Relaxed structures: PtSbSe

In PtSbSe, a fraction x of the Sb atoms was replaced by Bi. Every composition used one cell of 12 atoms with 4 of these sites, and the atoms and the lattice relaxed.

PtSbSe (Pmn21), relaxed in r2SCAN (VASP):
{"group": "Pmn2_1", "cell": {"a": 4.072, "b": 5.247, "c": 6.351}, "sites": [["Pt", "2a", 0, 0.246, 0.0002], ["Sb", "2a", 0, 0.0384, 0.3774], ["Se", "2a", 0, 0.4551, 0.6269]]}

PtSbSe (Pmn21), relaxed in BEEF-vdW (VASP):
{"group": "Pmn2_1", "cell": {"a": 4.14, "b": 5.292, "c": 6.463}, "sites": [["Pt", "2a", 0, 0.2464, 0.0004], ["Sb", "2a", 0, 0.0384, 0.3774], ["Se", "2a", 0, 0.4557, 0.6269]]}

Pt4BiSb3Se4 (Cm), relaxed in PBEsol (VASP):
{"group": "Cm", "cell": {"a": 10.399, "b": 8.137, "c": 8.129, "beta": 128.72}, "sites": [["Bi", "2a", 0.3348, 0.5, 0.6272], ["Pt", "2a", 0.1186, 0.5, 0.9927], ["Pt", "2a", 0.1407, 0, 0.0152], ["Pt", "4b", 0.1183, 0.2455, 0.4981], ["Sb", "2a", 0.3258, 0, 0.6228], ["Sb", "4b", 0.0443, 0.2478, 0.1242], ["Se", "2a", 0.4085, 0.5, 0.3512], ["Se", "2a", 0.4243, 0, 0.3828], ["Se", "4b", 0.2065, 0.2494, 0.8725]]}

Pt4BiSb3Se4 (Cm), relaxed in BEEF-vdW (VASP):
{"group": "Cm", "cell": {"a": 10.613, "b": 8.31, "c": 8.327, "beta": 128.55}, "sites": [["Bi", "2a", 0.3349, 0.5, 0.6267], ["Pt", "2a", 0.1159, 0.5, 0.9932], ["Pt", "2a", 0.1371, 0, 0.0154], ["Pt", "4b", 0.1213, 0.2445, 0.4972], ["Sb", "2a", 0.3271, 0, 0.6219], ["Sb", "4b", 0.0425, 0.2479, 0.1232], ["Se", "2a", 0.406, 0.5, 0.3524], ["Se", "2a", 0.4236, 0, 0.3844], ["Se", "4b", 0.2093, 0.249, 0.8734]]}

Pt2BiSbSe2 (Pm), relaxed in r2SCAN (VASP):
{"group": "Pm", "cell": {"a": 5.285, "b": 4.108, "c": 6.425, "beta": 92.02}, "sites": [["Bi", "1b", 0.036, 0.5, 0.3748], ["Pt", "1a", 0.7364, 0, 0.5063], ["Pt", "1b", 0.2503, 0.5, 0.9911], ["Sb", "1a", 0.9625, 0, 0.877], ["Se", "1a", 0.546, 0, 0.1258], ["Se", "1b", 0.4688, 0.5, 0.6342]]}

Pt2BiSbSe2 (Pm), relaxed in PBEsol (VASP):
{"group": "Pm", "cell": {"a": 5.229, "b": 4.091, "c": 6.366, "beta": 92.17}, "sites": [["Bi", "1a", 0.0339, 0, 0.3739], ["Pt", "1a", 0.2574, 0, 0.9921], ["Pt", "1b", 0.7298, 0.5, 0.505], ["Sb", "1b", 0.9649, 0.5, 0.8764], ["Se", "1a", 0.4727, 0, 0.6357], ["Se", "1b", 0.5413, 0.5, 0.1261]]}

Pt2BiSbSe2 (Pm), relaxed in BEEF-vdW (VASP):
{"group": "Pm", "cell": {"a": 5.332, "b": 4.181, "c": 6.548, "beta": 92.17}, "sites": [["Bi", "1b", 0.0353, 0.5, 0.3742], ["Pt", "1a", 0.7362, 0, 0.5069], ["Pt", "1b", 0.251, 0.5, 0.9912], ["Sb", "1a", 0.9627, 0, 0.8773], ["Se", "1a", 0.5465, 0, 0.1255], ["Se", "1b", 0.4682, 0.5, 0.6342]]}

Pt4Bi3SbSe4 (Cm), relaxed in r2SCAN (VASP):
{"group": "Cm", "cell": {"a": 10.573, "b": 8.244, "c": 8.302, "beta": 128.69}, "sites": [["Bi", "2a", 0.2085, 0.5, 0.3732], ["Bi", "4b", 0.4191, 0.2478, 0.8737], ["Pt", "2a", 0.1341, 0.5, 0.9898], ["Pt", "2a", 0.1342, 0, 0.0149], ["Pt", "4b", 0.117, 0.2449, 0.4933], ["Sb", "2a", 0.2041, 0, 0.378], ["Se", "2a", 0.0373, 0.5, 0.6138], ["Se", "2a", 0.0519, 0, 0.648], ["Se", "4b", 0.3335, 0.251, 0.1333]]}

Pt4Bi3SbSe4 (Cm), relaxed in PBEsol (VASP):
{"group": "Cm", "cell": {"a": 10.472, "b": 8.206, "c": 8.21, "beta": 128.61}, "sites": [["Bi", "2a", 0.2078, 0.5, 0.373], ["Bi", "4b", 0.4198, 0.2477, 0.8732], ["Pt", "2a", 0.1369, 0, 0.014], ["Pt", "2a", 0.137, 0.5, 0.9891], ["Pt", "4b", 0.114, 0.2458, 0.4941], ["Sb", "2a", 0.2022, 0, 0.3774], ["Se", "2a", 0.0393, 0.5, 0.615], ["Se", "2a", 0.0545, 0, 0.6469], ["Se", "4b", 0.332, 0.2505, 0.1342]]}

Pt4Bi3SbSe4 (Cm), relaxed in BEEF-vdW (VASP):
{"group": "Cm", "cell": {"a": 10.674, "b": 8.396, "c": 8.418, "beta": 128.33}, "sites": [["Bi", "2a", 0.2086, 0.5, 0.3734], ["Bi", "4b", 0.4192, 0.2478, 0.8734], ["Pt", "2a", 0.1343, 0, 0.0152], ["Pt", "2a", 0.1346, 0.5, 0.9901], ["Pt", "4b", 0.1168, 0.2449, 0.4935], ["Sb", "2a", 0.2038, 0, 0.378], ["Se", "2a", 0.0368, 0.5, 0.6135], ["Se", "2a", 0.0514, 0, 0.6477], ["Se", "4b", 0.3337, 0.2508, 0.1334]]}

PtBiSe (Pmn21), relaxed in PBEsol (VASP):
{"group": "Pmn2_1", "cell": {"a": 4.125, "b": 5.267, "c": 6.434}, "sites": [["Bi", "2a", 0, 0.0329, 0.374], ["Pt", "2a", 0, 0.2749, 0.9977], ["Se", "2a", 0, 0.4682, 0.633]]}

PtBiSe (Pmn21), relaxed in BEEF-vdW (VASP):
{"group": "Pmn2_1", "cell": {"a": 4.227, "b": 5.364, "c": 6.632}, "sites": [["Bi", "2a", 0, 0.0342, 0.3741], ["Pt", "2a", 0, 0.2692, 0.9979], ["Se", "2a", 0, 0.4636, 0.6326]]}
